Relaxed structures from a DFT study of Zn on Ge's site in GeO2 (P3121)

They can include metastable forms and reference structures, such as a clean host or a free molecule. Learned potentials proposed many of the starting structures, and made any amorphous part.

A periodic cell (23 Ge, 48 O and 1 Zn atoms, net moment 2 μB), relaxed in DD-RSH-CAM:
72
Lattice="-4.9875 -8.6387 0 -9.9751 0 0 0 0 -11.3487" pbc="T T T"
Ge -8.629 -6.287 -11.338
Ge -11.056 -2.023 -11.267
O -6.703 -0.426 -10.964
O -4.247 -4.631 -10.823
O -1.67 -0.498 -10.751
O -9.231 -4.807 -10.74
O -13.822 -7.229 -10.114
O -8.674 -7.405 -10.041
O -11.239 -3.154 -9.993
O -6.207 -2.968 -10.021
Ge -10.229 -4.409 -9.384
Ge -5.222 -4.249 -9.438
Ge -2.662 0 -9.44
Zn -7.837 -0.113 -9.251
O -8.944 -1.543 -8.951
O -11.229 -5.722 -8.915
O -6.192 -5.558 -8.926
O -3.675 -1.269 -8.903
O -6.695 -8.123 -8.112
O -4.237 -3.823 -8.113
O -9.302 -4.037 -7.986
O -11.626 -8.299 -7.944
Ge -6.098 -6.616 -7.56
Ge -8.7 -2.466 -7.57
Ge -11.081 -6.773 -7.533
Ge -3.634 -2.318 -7.546
O -4.474 -6.826 -7.056
O -9.437 -6.868 -7.017
O -7.063 -2.642 -7.021
O -2.039 -2.571 -6.985
O -11.939 -6.04 -6.206
O -6.966 -6.013 -6.21
O -9.491 -1.837 -6.158
O -4.558 -1.72 -6.236
Ge -13.552 -6.264 -5.693
Ge -8.584 -6.246 -5.68
Ge -11.109 -1.981 -5.651
Ge -6.178 -1.96 -5.723
O -9.183 -4.751 -5.097
O -4.195 -4.764 -5.13
O -6.745 -0.468 -5.1
O -1.717 -0.453 -5.131
O -13.704 -7.348 -4.359
O -8.669 -7.326 -4.334
O -11.232 -3.046 -4.301
O -6.184 -3.009 -4.348
Ge -12.724 -8.633 -3.793
Ge -7.683 -8.619 -3.807
Ge -10.201 -4.316 -3.792
Ge -5.183 -4.283 -3.813
O -11.192 -5.611 -3.265
O -6.213 -5.538 -3.255
O -8.745 -1.258 -3.216
O -3.659 -1.279 -3.239
O -6.724 -8.147 -2.458
O -11.781 -8.156 -2.425
O -9.249 -3.866 -2.43
O -4.203 -3.855 -2.449
Ge -11.114 -6.663 -1.918
Ge -6.169 -6.623 -1.933
Ge -8.649 -2.357 -1.903
Ge -3.541 -2.36 -1.914
O -4.554 -6.833 -1.368
O -7.018 -2.585 -1.393
O -9.532 -6.907 -1.321
O -1.963 -2.588 -1.302
O -12.009 -5.974 -0.606
O -7.038 -6.025 -0.58
O -4.47 -1.75 -0.591
O -9.469 -1.758 -0.522
Ge -3.659 -6.079 -0.138
Ge -6.069 -2.035 -0.094

A periodic cell (23 Ge, 48 O and 1 Zn atoms, charge -2), relaxed in DD-RSH-CAM:
72
Lattice="-4.9875 -8.6387 0 -9.9751 0 0 0 0 -11.3487" pbc="T T T"
Ge -3.699 -6.239 -11.289
Ge -11.061 -2.059 -11.289
O -6.717 -0.295 -11.007
O -4.299 -4.646 -10.916
O -1.688 -0.536 -10.785
O -9.224 -4.819 -10.736
O -8.621 -7.383 -10.028
O -11.24 -3.178 -10.001
O -6.207 -2.913 -10.042
O -13.943 -7.172 -9.945
Zn -12.818 -8.637 -9.458
Ge -7.613 -8.638 -9.458
Ge -5.229 -4.218 -9.54
Ge -10.217 -4.419 -9.375
O -8.952 -1.465 -8.971
O -11.193 -5.725 -8.874
O -6.251 -5.458 -8.913
O -3.632 -1.254 -8.886
O -4.237 -3.818 -8.18
O -6.673 -8.101 -8.133
O -9.288 -3.99 -7.999
O -11.706 -8.34 -7.907
Ge -6.072 -6.578 -7.627
Ge -8.684 -2.398 -7.626
Ge -3.634 -2.342 -7.567
Ge -11.12 -6.835 -7.533
O -9.465 -6.904 -7.008
O -4.493 -6.818 -7.025
O -7.073 -2.65 -7.027
O -2.052 -2.605 -6.963
O -6.973 -6.038 -6.251
O -4.558 -1.737 -6.254
O -11.941 -6.058 -6.19
O -9.485 -1.848 -6.171
Ge -6.187 -1.951 -5.75
Ge -13.557 -6.269 -5.687
Ge -8.578 -6.279 -5.7
Ge -11.09 -2.026 -5.645
O -9.186 -4.806 -5.072
O -4.195 -4.763 -5.128
O -6.747 -0.471 -5.101
O -1.7 -0.506 -5.102
O -13.714 -7.363 -4.359
O -8.642 -7.366 -4.359
O -6.2 -3.02 -4.388
O -11.201 -3.098 -4.303
Ge -5.194 -4.277 -3.818
Ge -7.733 0 -3.784
Ge -2.673 0 -3.784
Ge -10.181 -4.362 -3.748
O -6.212 -5.543 -3.265
O -11.185 -5.62 -3.179
O -8.726 -1.276 -3.209
O -3.652 -1.276 -3.209
O -11.736 -8.168 -2.465
O -6.69 -8.133 -2.464
O -4.201 -3.833 -2.494
O -9.183 -3.875 -2.438
Ge -6.103 -6.614 -1.922
Ge -8.57 -2.369 -1.88
Ge -3.592 -2.36 -1.867
Ge -11.176 -6.688 -1.816
O -4.499 -6.791 -1.395
O -6.955 -2.579 -1.376
O -9.547 -6.902 -1.311
O -1.987 -2.603 -1.315
O -7.041 -6.034 -0.604
O -4.478 -1.733 -0.56
O -12.062 -5.989 -0.539
O -9.483 -1.82 -0.542
Ge -8.623 -6.296 0.001
Ge -6.133 -1.802 -0.034

A periodic cell (23 Ge, 48 O and 1 Zn atoms, charge -1, net moment 1 μB), relaxed in DD-RSH-CAM:
72
Lattice="-4.9875 -8.6387 0 -9.9751 0 0 0 0 -11.3487" pbc="T T T"
Ge -8.624 -6.302 -11.327
Ge -11.062 -2.048 -11.284
O -6.718 -0.338 -11.017
O -4.222 -4.682 -10.785
O -1.666 -0.519 -10.756
O -9.247 -4.828 -10.737
O -13.889 -7.292 -10.094
O -6.225 -2.944 -10.065
O -8.631 -7.391 -10.012
O -11.246 -3.169 -9.997
Ge -5.255 -4.207 -9.477
Ge -10.235 -4.418 -9.377
Zn -7.658 -0.172 -9.387
Ge -2.635 -0.007 -9.437
O -11.228 -5.727 -8.885
O -6.213 -5.526 -8.927
O -8.957 -1.443 -8.92
O -3.646 -1.263 -8.879
O -6.684 -8.111 -8.104
O -4.271 -3.808 -8.128
O -9.3 -3.997 -8.003
O -11.677 -8.307 -7.864
Ge -6.095 -6.592 -7.576
Ge -8.708 -2.415 -7.589
Ge -11.095 -6.792 -7.509
Ge -3.642 -2.328 -7.54
O -4.471 -6.789 -7.069
O -9.439 -6.85 -7.011
O -7.076 -2.64 -7.031
O -2.056 -2.608 -6.958
O -11.937 -6.029 -6.178
O -6.959 -6.02 -6.204
O -4.566 -1.721 -6.233
O -9.498 -1.865 -6.137
Ge -13.555 -6.264 -5.692
Ge -8.577 -6.251 -5.671
Ge -6.193 -1.96 -5.737
Ge -11.113 -2.019 -5.631
O -9.179 -4.767 -5.068
O -4.207 -4.77 -5.123
O -6.762 -0.481 -5.099
O -1.727 -0.492 -5.114
O -13.727 -7.367 -4.375
O -6.202 -3.024 -4.371
O -8.66 -7.346 -4.338
O -11.231 -3.081 -4.281
Ge -10.185 -4.332 -3.75
Ge -5.197 -4.282 -3.81
Ge -7.751 -0.006 -3.793
Ge -2.702 -0.004 -3.791
O -6.225 -5.547 -3.26
O -11.171 -5.622 -3.21
O -8.75 -1.259 -3.188
O -3.673 -1.29 -3.22
O -11.748 -8.166 -2.472
O -6.721 -8.15 -2.455
O -4.203 -3.865 -2.465
O -9.21 -3.867 -2.418
Ge -11.117 -6.701 -1.873
Ge -6.162 -6.624 -1.931
Ge -8.585 -2.364 -1.873
Ge -3.577 -2.371 -1.881
O -4.543 -6.824 -1.387
O -6.961 -2.603 -1.397
O -9.517 -6.923 -1.312
O -1.976 -2.601 -1.315
O -12.019 -5.997 -0.581
O -7.034 -6.037 -0.576
O -4.467 -1.778 -0.555
O -9.473 -1.805 -0.517
Ge -3.663 -6.147 -0.094
Ge -6.125 -1.841 -0.069

A periodic cell (23 Ge, 48 O and 1 Zn atoms, charge +2), relaxed in DD-RSH-CAM:
72
Lattice="-4.9875 -8.6387 0 -9.9751 0 0 0 0 -11.3487" pbc="T T T"
Ge -11.15 -2.073 -11.317
O -6.724 -0.238 -11.103
O -9.23 -4.802 -10.783
O -4.272 -4.646 -10.827
O -1.818 -0.561 -10.815
O -8.859 -7.461 -10.118
O -11.256 -3.144 -9.967
O -6.282 -2.868 -10.031
Zn -10.802 -7.897 -9.894
Ge -5.301 -4.167 -9.527
Ge -2.72 -0.007 -9.48
Ge -10.179 -4.354 -9.426
O -6.295 -5.463 -8.991
O -11.001 -5.837 -8.92
O -3.824 -1.137 -8.827
O -8.106 -1.155 -8.656
O -12.976 -8.544 -8.153
O -6.72 -8.049 -8.235
O -9.179 -3.788 -8.16
O -4.281 -3.782 -8.199
O -11.578 -8.277 -8.049
Ge -6.17 -6.531 -7.652
Ge -3.675 -2.316 -7.567
Ge -11.126 -6.664 -7.373
Ge -8.482 -2.401 -7.428
O -4.555 -6.676 -7.117
O -2.042 -2.564 -7.099
O -9.528 -6.96 -6.899
O -7.002 -2.865 -6.708
O -9.513 -1.714 -6.253
O -7.014 -6.059 -6.235
O -12.099 -5.984 -6.189
O -4.514 -1.754 -6.176
Ge -3.748 -6.273 -5.673
Ge -1.151 -1.986 -5.746
Ge -8.58 -6.311 -5.605
Ge -6.075 -2.017 -5.535
O -1.789 -0.487 -5.207
O -9.188 -4.779 -5.149
O -6.806 -0.516 -5.148
O -4.258 -4.79 -4.976
O -13.839 -7.449 -4.438
O -11.219 -3.052 -4.404
O -8.684 -7.397 -4.276
O -6.043 -2.923 -4.06
Ge -10.21 -4.315 -3.844
Ge -2.739 -0.113 -3.842
Ge -7.822 -0.05 -3.836
Ge -5.291 -4.391 -3.689
O -11.195 -5.65 -3.416
O -3.689 -1.449 -3.294
O -6.404 -5.591 -3.232
O -8.8 -1.32 -3.24
O -6.768 -8.307 -2.473
O -11.834 -8.154 -2.533
O -9.299 -3.898 -2.45
O -4.214 -4.062 -2.22
Ge -6.262 -6.767 -1.971
Ge -11.202 -6.66 -2.032
Ge -8.682 -2.391 -1.897
Ge -3.65 -2.342 -1.847
O -4.607 -6.728 -1.517
O -7.077 -2.621 -1.35
O -9.668 -6.917 -1.315
O -2.095 -2.731 -1.273
Ge -3.794 -5.362 -0.914
O -12.128 -5.79 -0.843
O -7.074 -6.192 -0.573
O -4.583 -1.764 -0.576
O -9.564 -1.837 -0.528
Ge -8.687 -6.276 -0.077
Ge -6.255 -1.818 -0.066

A periodic cell (24 Ge and 48 O atoms), relaxed in HSE06:
72
Lattice="-4.9875 -8.6387 0 -9.9751 0 0 0 0 -11.3487" pbc="T T T"
O -9.22 -4.735 -10.843
O -4.245 -4.745 -10.838
O -6.729 -0.409 -10.84
O -1.736 -0.422 -10.839
O -13.726 -7.334 -9.976
O -8.728 -7.333 -9.979
O -11.231 -3.02 -9.977
O -6.224 -2.997 -9.973
Ge -10.209 -4.327 -9.468
Ge -5.22 -4.317 -9.462
Ge -7.717 -0.002 -9.461
Ge -2.722 -0.002 -9.465
O -11.215 -5.644 -8.953
O -6.249 -5.617 -8.944
O -8.727 -1.31 -8.941
O -3.735 -1.311 -8.948
O -11.715 -8.236 -8.084
O -6.718 -8.223 -8.096
O -9.225 -3.918 -8.095
O -4.224 -3.912 -8.092
Ge -11.095 -6.698 -7.571
Ge -6.111 -6.682 -7.572
Ge -8.597 -2.376 -7.574
Ge -3.614 -2.372 -7.573
O -4.473 -6.921 -7.051
O -9.46 -6.94 -7.038
O -6.97 -2.632 -7.038
O -1.981 -2.618 -7.038
O -11.952 -6.035 -6.209
O -6.968 -6.031 -6.203
O -9.459 -1.723 -6.205
O -4.478 -1.712 -6.214
Ge -13.588 -6.272 -5.683
Ge -8.605 -6.27 -5.677
Ge -11.096 -1.956 -5.678
Ge -6.11 -1.958 -5.679
O -9.225 -4.73 -5.173
O -4.224 -4.734 -5.16
O -6.725 -0.417 -5.165
O -1.73 -0.411 -5.169
O -13.722 -7.337 -4.311
O -8.722 -7.329 -4.297
O -11.223 -3.013 -4.299
O -6.235 -3.013 -4.299
Ge -10.203 -4.322 -3.792
Ge -5.218 -4.325 -3.788
Ge -7.714 -0.004 -3.792
Ge -2.718 -0.004 -3.793
O -11.222 -5.632 -3.278
O -6.236 -5.635 -3.281
O -8.727 -1.315 -3.274
O -3.727 -1.323 -3.288
O -11.718 -8.226 -2.417
O -6.719 -8.235 -2.416
O -9.209 -3.913 -2.421
O -4.24 -3.913 -2.409
Ge -11.102 -6.688 -1.898
Ge -6.11 -6.692 -1.902
Ge -8.6 -2.375 -1.897
Ge -3.617 -2.375 -1.903
O -9.469 -6.937 -1.366
O -4.473 -6.925 -1.374
O -6.967 -2.617 -1.366
O -1.984 -2.626 -1.368
O -11.961 -6.017 -0.54
O -6.971 -6.034 -0.541
O -9.464 -1.721 -0.534
O -4.474 -1.702 -0.546
Ge -13.591 -6.276 -0.007
Ge -8.605 -6.275 -0.008
Ge -11.1 -1.963 -0.008
Ge -6.107 -1.945 -0.009

A periodic cell (23 Ge, 48 O and 1 Zn atoms, charge +3, net moment 1 μB), relaxed in HSE06:
72
Lattice="-4.9875 -8.6387 0 -9.9751 0 0 0 0 -11.3487" pbc="T T T"
Ge -11.034 -2.007 -11.319
O -6.614 -0.331 -10.974
O -9.353 -4.779 -10.823
O -4.081 -4.612 -10.776
O -1.684 -0.446 -10.844
O -6.323 -2.978 -10.084
O -8.809 -7.441 -10.003
O -11.152 -2.941 -9.848
Ge -5.294 -4.255 -9.564
Zn -10.491 -8.588 -9.548
Ge -7.597 -8.629 -9.467
O -8.65 -0.585 -9.483
Ge -10.267 -4.364 -9.405
O -6.208 -5.656 -9.083
O -11.301 -5.68 -8.93
O -3.854 -1.126 -8.907
O -13.47 -8.389 -8.698
O -6.647 -8.179 -8.102
O -9.124 -4.129 -8.101
O -4.394 -3.824 -8.133
O -11.616 -8.274 -7.993
Ge -6.092 -6.591 -7.625
Ge -3.762 -2.325 -7.584
Ge -11.225 -6.628 -7.469
O -2.119 -2.556 -7.1
O -9.561 -6.932 -7.02
O -4.482 -6.76 -7.031
Ge -8.707 -3.316 -6.667
O -7.035 -2.947 -6.664
O -7.026 -5.962 -6.289
O -9.588 -1.917 -6.195
O -4.598 -1.618 -6.237
O -12.027 -5.894 -6.14
Ge -8.604 -6.348 -5.718
Ge -1.287 -1.958 -5.702
Ge -3.685 -6.176 -5.606
Ge -6.14 -1.946 -5.53
O -9.161 -4.617 -5.337
O -6.878 -0.421 -5.191
O -1.792 -0.389 -5.187
O -4.283 -4.645 -5.039
O -11.385 -3.084 -4.366
O -13.818 -7.274 -4.272
O -8.721 -7.284 -4.274
O -6.101 -2.844 -4.028
Ge -10.259 -4.281 -3.854
Ge -12.825 -8.625 -3.802
Ge -2.755 -0.013 -3.789
Ge -5.289 -4.318 -3.676
O -11.046 -5.773 -3.539
O -3.708 -1.395 -3.301
O -8.847 -1.308 -3.301
O -6.393 -5.556 -3.218
O -11.794 -8.225 -2.461
O -9.232 -3.922 -2.522
O -6.775 -8.256 -2.401
O -4.148 -4.042 -2.227
Ge -11.094 -6.705 -2.05
Ge -8.621 -2.386 -1.95
Ge -6.255 -6.693 -1.89
Ge -3.551 -2.32 -1.846
O -6.98 -2.665 -1.474
O -9.537 -6.998 -1.356
O -4.578 -6.752 -1.42
O -1.945 -2.679 -1.322
O -11.999 -5.711 -0.923
Ge -3.701 -5.371 -0.897
O -7.061 -6.076 -0.483
O -9.415 -1.799 -0.518
O -4.471 -1.79 -0.516
Ge -6.194 -1.901 -0.128
Ge -8.709 -6.28 -0.013

A periodic cell (23 Ge, 48 O and 1 Zn atoms, charge +2, net moment 2 μB), relaxed in HSE06:
72
Lattice="-4.9875 -8.6387 0 -9.9751 0 0 0 0 -11.3487" pbc="T T T"
Ge -8.714 -6.283 -11.338
Ge -11.06 -2.007 -11.282
O -6.615 -0.323 -11.07
O -9.337 -4.771 -10.805
O -4.072 -4.599 -10.788
O -1.758 -0.464 -10.823
O -6.296 -2.972 -10.078
O -8.874 -7.446 -10.016
O -11.222 -3.008 -9.87
Ge -5.269 -4.255 -9.559
Zn -10.788 -8.6 -9.476
Ge -7.69 -8.625 -9.457
O -14.023 -8.434 -9.372
Ge -10.266 -4.376 -9.38
O -6.186 -5.654 -9.077
O -9.018 -0.963 -9.135
O -11.26 -5.689 -8.87
O -3.893 -1.164 -8.915
O -6.761 -8.152 -8.076
O -9.086 -4.022 -8.137
O -4.363 -3.839 -8.125
O -11.571 -8.303 -7.849
Ge -6.057 -6.617 -7.637
Ge -3.743 -2.325 -7.593
Ge -11.157 -6.717 -7.433
O -4.44 -6.828 -7.075
O -2.086 -2.529 -7.117
O -9.443 -6.803 -7.016
Ge -8.68 -3.254 -6.678
O -7.003 -2.922 -6.661
O -6.905 -5.937 -6.253
O -4.533 -1.654 -6.198
O -11.977 -5.91 -6.128
O -9.563 -1.883 -6.139
Ge -8.502 -6.284 -5.703
Ge -3.64 -6.22 -5.661
Ge -1.277 -1.942 -5.706
Ge -6.101 -1.927 -5.533
O -9.089 -4.557 -5.319
O -1.761 -0.371 -5.178
O -4.26 -4.693 -5.078
O -6.841 -0.426 -5.135
O -11.389 -3.089 -4.384
O -13.817 -7.29 -4.299
O -8.652 -7.233 -4.264
O -6.038 -2.849 -4.037
Ge -10.239 -4.265 -3.871
Ge -12.825 -8.619 -3.785
Ge -7.708 -8.622 -3.783
Ge -5.248 -4.341 -3.716
O -11.014 -5.764 -3.549
O -3.681 -1.362 -3.304
O -8.857 -1.281 -3.254
O -6.379 -5.533 -3.198
O -11.791 -8.194 -2.456
O -9.252 -3.9 -2.512
O -6.74 -8.242 -2.392
O -4.103 -4.051 -2.263
Ge -11.07 -6.686 -2.053
Ge -6.244 -6.674 -1.87
Ge -8.643 -2.375 -1.914
Ge -3.531 -2.319 -1.87
O -7.001 -2.685 -1.462
O -9.505 -6.958 -1.381
O -4.559 -6.738 -1.421
O -1.931 -2.663 -1.329
O -11.976 -5.692 -0.927
Ge -3.677 -5.355 -0.908
O -7.058 -6.078 -0.464
O -9.441 -1.795 -0.488
O -4.472 -1.819 -0.549
Ge -6.188 -1.907 -0.135

A periodic cell (23 Ge, 48 O and 1 Zn atoms, net moment 2 μB), relaxed in HSE06:
72
Lattice="-4.9875 -8.6387 0 -9.9751 0 0 0 0 -11.3487" pbc="T T T"
Ge -8.617 -6.268 -11.338
Ge -11.048 -2.002 -11.272
O -6.699 -0.366 -10.958
O -9.231 -4.752 -10.776
O -4.246 -4.596 -10.838
O -1.661 -0.442 -10.784
O -13.854 -7.228 -10.077
O -8.718 -7.376 -10.005
O -11.295 -3.131 -9.975
O -6.247 -2.932 -9.99
Ge -10.253 -4.404 -9.395
Ge -5.247 -4.246 -9.437
Ge -2.682 0 -9.444
Zn -7.874 -0.089 -9.281
O -11.268 -5.748 -8.958
O -6.248 -5.575 -8.953
O -8.977 -1.53 -8.968
O -3.713 -1.299 -8.941
O -6.701 -8.175 -8.078
O -4.247 -3.871 -8.077
O -11.62 -8.356 -7.969
O -9.31 -4.058 -7.976
Ge -11.073 -6.8 -7.556
Ge -6.096 -6.633 -7.564
Ge -8.695 -2.462 -7.576
Ge -3.624 -2.335 -7.547
O -9.402 -6.904 -7.055
O -4.437 -6.854 -7.096
O -7.027 -2.659 -7.054
O -1.996 -2.595 -7.016
O -11.904 -6.045 -6.195
O -6.932 -5.999 -6.179
O -4.518 -1.691 -6.207
O -9.449 -1.808 -6.127
Ge -13.546 -6.257 -5.696
Ge -8.585 -6.239 -5.685
Ge -6.171 -1.945 -5.725
Ge -11.098 -1.966 -5.647
O -4.191 -4.72 -5.165
O -1.718 -0.407 -5.158
O -9.187 -4.71 -5.127
O -6.746 -0.417 -5.129
O -13.748 -7.329 -4.329
O -8.719 -7.307 -4.306
O -11.268 -3.029 -4.271
O -6.226 -2.991 -4.32
Ge -12.742 -8.637 -3.784
Ge -7.705 -8.618 -3.804
Ge -10.216 -4.321 -3.788
Ge -5.196 -4.284 -3.814
O -11.226 -5.646 -3.293
O -6.244 -5.569 -3.282
O -3.708 -1.301 -3.272
O -8.785 -1.288 -3.241
O -11.787 -8.208 -2.378
O -6.728 -8.193 -2.421
O -9.242 -3.918 -2.394
O -4.201 -3.897 -2.422
Ge -11.105 -6.682 -1.907
Ge -6.15 -6.642 -1.924
Ge -8.631 -2.377 -1.896
Ge -3.535 -2.37 -1.913
O -9.484 -6.93 -1.353
O -4.502 -6.868 -1.384
O -6.962 -2.591 -1.421
O -1.917 -2.598 -1.344
O -11.964 -5.956 -0.563
O -4.423 -1.719 -0.552
O -6.988 -6.001 -0.542
O -9.421 -1.741 -0.486
Ge -3.641 -6.087 -0.108
Ge -6.057 -1.987 -0.079

A periodic cell (23 Ge, 48 O and 1 Zn atoms, charge -1, net moment 1 μB), relaxed in HSE06:
72
Lattice="-4.9875 -8.6387 0 -9.9751 0 0 0 0 -11.3487" pbc="T T T"
Ge -3.688 -6.196 -11.318
Ge -11.064 -2.009 -11.328
O -4.286 -4.579 -10.954
O -6.665 -0.256 -10.947
O -9.213 -4.753 -10.816
O -1.706 -0.461 -10.839
O -8.682 -7.34 -9.977
O -11.274 -3.11 -9.992
O -6.239 -2.885 -9.983
O -13.984 -7.116 -9.94
Zn -8.028 -0.063 -9.633
Ge -7.648 -8.635 -9.465
Ge -5.233 -4.222 -9.538
Ge -10.205 -4.362 -9.439
O -11.221 -5.704 -8.954
O -6.287 -5.489 -8.958
O -9.007 -1.491 -8.931
O -3.694 -1.268 -8.906
O -6.673 -8.16 -8.109
O -4.219 -3.883 -8.147
O -11.678 -8.275 -7.995
O -9.283 -4.053 -7.996
Ge -6.049 -6.608 -7.654
Ge -8.669 -2.448 -7.591
Ge -3.613 -2.369 -7.566
Ge -11.046 -6.659 -7.525
O -4.427 -6.867 -7.086
O -7.005 -2.659 -7.07
O -9.41 -6.918 -7.027
O -1.994 -2.644 -6.999
O -11.932 -6.067 -6.156
O -6.898 -6.021 -6.229
O -4.511 -1.722 -6.219
O -9.429 -1.873 -6.106
Ge -8.522 -6.262 -5.674
Ge -3.624 -6.257 -5.679
Ge -6.159 -1.971 -5.726
Ge -11.081 -2.02 -5.635
O -4.223 -4.715 -5.163
O -6.786 -0.43 -5.206
O -9.193 -4.762 -5.119
O -1.698 -0.464 -5.143
O -13.763 -7.351 -4.336
O -8.673 -7.35 -4.324
O -11.249 -3.086 -4.265
O -6.248 -2.994 -4.316
Ge -5.224 -4.293 -3.794
Ge -7.745 -0.01 -3.806
Ge -2.689 -0.022 -3.781
Ge -10.187 -4.36 -3.741
O -6.262 -5.598 -3.302
O -3.708 -1.321 -3.259
O -11.205 -5.662 -3.229
O -8.752 -1.309 -3.248
O -11.724 -8.234 -2.457
O -6.69 -8.214 -2.421
O -9.17 -3.921 -2.399
O -4.21 -3.902 -2.443
Ge -6.094 -6.66 -1.922
Ge -8.549 -2.379 -1.878
Ge -3.586 -2.384 -1.874
Ge -11.152 -6.718 -1.831
O -4.446 -6.813 -1.445
O -6.905 -2.576 -1.381
O -1.935 -2.621 -1.38
O -9.495 -6.947 -1.349
O -6.982 -6.034 -0.562
O -12.004 -5.99 -0.514
O -9.429 -1.766 -0.505
O -4.413 -1.71 -0.517
Ge -8.607 -6.287 -0.009
Ge -6.091 -1.794 -0.009

A periodic cell (23 Ge, 48 O and 1 Zn atoms, charge +2, atomic moments summing to 1.7 μB), relaxed in r2SCAN:
72
Lattice="-4.9875 -8.6387 0 -9.9751 0 0 0 0 -11.3487" pbc="T T T"
Ge -8.706 -6.265 -11.337
Ge -11.04 -1.984 -11.292
O -6.613 -0.268 -11.095
O -1.745 -0.41 -10.862
O -9.354 -4.721 -10.842
O -4.078 -4.557 -10.787
O -8.9 -7.421 -9.984
O -6.334 -2.934 -10.038
O -11.269 -2.974 -9.852
Zn -10.801 -8.6 -9.476
Ge -7.695 -8.626 -9.457
Ge -5.304 -4.258 -9.547
O -14.045 -8.396 -9.362
Ge -10.304 -4.375 -9.39
O -9.041 -0.969 -9.166
O -6.23 -5.689 -9.096
O -11.302 -5.726 -8.906
O -3.918 -1.193 -8.948
O -9.094 -4.062 -8.138
O -4.377 -3.892 -8.085
O -6.755 -8.205 -8.035
O -11.564 -8.359 -7.825
Ge -6.04 -6.641 -7.625
Ge -3.732 -2.346 -7.594
Ge -11.143 -6.738 -7.435
O -9.396 -6.824 -7.062
O -4.384 -6.847 -7.102
O -2.044 -2.558 -7.148
Ge -8.674 -3.247 -6.677
O -6.969 -2.919 -6.712
O -6.858 -5.925 -6.21
O -4.481 -1.624 -6.172
O -11.928 -5.879 -6.108
O -9.532 -1.831 -6.127
Ge -8.493 -6.282 -5.7
Ge -3.62 -6.194 -5.657
Ge -1.272 -1.91 -5.712
Ge -6.094 -1.897 -5.552
O -9.095 -4.543 -5.316
O -6.839 -0.366 -5.166
O -1.774 -0.31 -5.207
O -4.252 -4.633 -5.107
O -11.419 -3.053 -4.356
O -13.856 -7.256 -4.266
O -8.709 -7.208 -4.226
O -6.105 -2.829 -4.03
Ge -10.27 -4.273 -3.858
Ge -12.85 -8.622 -3.785
Ge -7.744 -8.621 -3.782
Ge -5.28 -4.333 -3.728
O -11.075 -5.788 -3.56
O -3.737 -1.385 -3.342
O -8.887 -1.327 -3.289
O -6.41 -5.566 -3.223
O -9.246 -3.968 -2.479
O -11.797 -8.252 -2.423
O -6.754 -8.301 -2.361
O -4.11 -4.061 -2.265
Ge -11.065 -6.716 -2.038
Ge -6.24 -6.704 -1.862
Ge -8.617 -2.41 -1.916
Ge -3.521 -2.319 -1.872
O -6.947 -2.723 -1.478
O -9.457 -6.994 -1.405
O -4.53 -6.786 -1.431
O -1.882 -2.673 -1.373
O -11.942 -5.69 -0.881
Ge -3.672 -5.359 -0.91
O -9.382 -1.782 -0.462
O -4.423 -1.791 -0.503
O -7.019 -6.05 -0.432
Ge -6.172 -1.886 -0.131

A periodic cell (23 Ge, 48 O and 1 Zn atoms, atomic moments summing to 1.7 μB), relaxed in r2SCAN:
72
Lattice="-4.9875 -8.6387 0 -9.9751 0 0 0 0 -11.3487" pbc="T T T"
Ge -8.593 -6.25 -11.347
Ge -11.054 -1.982 -11.306
O -4.253 -4.55 -10.892
O -6.714 -0.285 -10.907
O -9.228 -4.697 -10.826
O -1.663 -0.392 -10.824
O -8.749 -7.325 -9.959
O -13.885 -7.16 -9.982
O -11.318 -3.074 -9.941
O -6.295 -2.9 -9.942
Ge -7.696 -8.638 -9.455
Ge -5.264 -4.248 -9.468
Ge -10.264 -4.393 -9.426
Zn -7.932 -0.001 -9.436
O -11.296 -5.756 -8.994
O -6.313 -5.578 -8.979
O -8.925 -1.493 -8.964
O -3.745 -1.334 -8.977
O -6.701 -8.233 -8.056
O -4.252 -3.933 -8.056
O -11.676 -8.406 -8.04
O -9.301 -4.077 -7.977
Ge -11.081 -6.804 -7.582
Ge -6.092 -6.65 -7.587
Ge -3.604 -2.375 -7.561
Ge -8.651 -2.489 -7.546
O -9.392 -6.962 -7.094
O -4.415 -6.899 -7.107
O -6.958 -2.676 -7.08
O -1.94 -2.623 -7.05
O -11.883 -6.08 -6.176
O -6.917 -5.999 -6.168
O -4.463 -1.671 -6.189
O -9.406 -1.77 -6.111
Ge -13.562 -6.256 -5.684
Ge -8.595 -6.244 -5.691
Ge -6.133 -1.939 -5.705
Ge -11.092 -1.946 -5.641
O -9.216 -4.68 -5.176
O -4.196 -4.678 -5.193
O -6.75 -0.372 -5.176
O -1.733 -0.365 -5.181
O -13.78 -7.315 -4.283
O -8.782 -7.299 -4.282
O -6.272 -2.982 -4.286
O -11.293 -3.007 -4.241
Ge -7.742 -8.627 -3.789
Ge -10.228 -4.329 -3.773
Ge -5.217 -4.3 -3.8
Ge -7.76 -0.008 -3.77
O -11.263 -5.677 -3.314
O -6.278 -5.62 -3.319
O -8.797 -1.337 -3.27
O -3.77 -1.338 -3.303
O -6.742 -8.244 -2.384
O -9.217 -3.971 -2.366
O -4.209 -3.946 -2.392
O -11.765 -8.264 -2.34
Ge -11.102 -6.694 -1.881
Ge -6.112 -6.673 -1.916
Ge -8.58 -2.404 -1.875
Ge -3.567 -2.382 -1.891
O -9.432 -6.943 -1.391
O -4.435 -6.886 -1.419
O -6.89 -2.596 -1.419
O -1.896 -2.614 -1.395
O -6.93 -5.987 -0.509
O -11.929 -5.933 -0.514
O -4.395 -1.674 -0.501
O -9.382 -1.746 -0.449
Ge -3.637 -6.124 -0.039
Ge -6.076 -1.875 -0.018
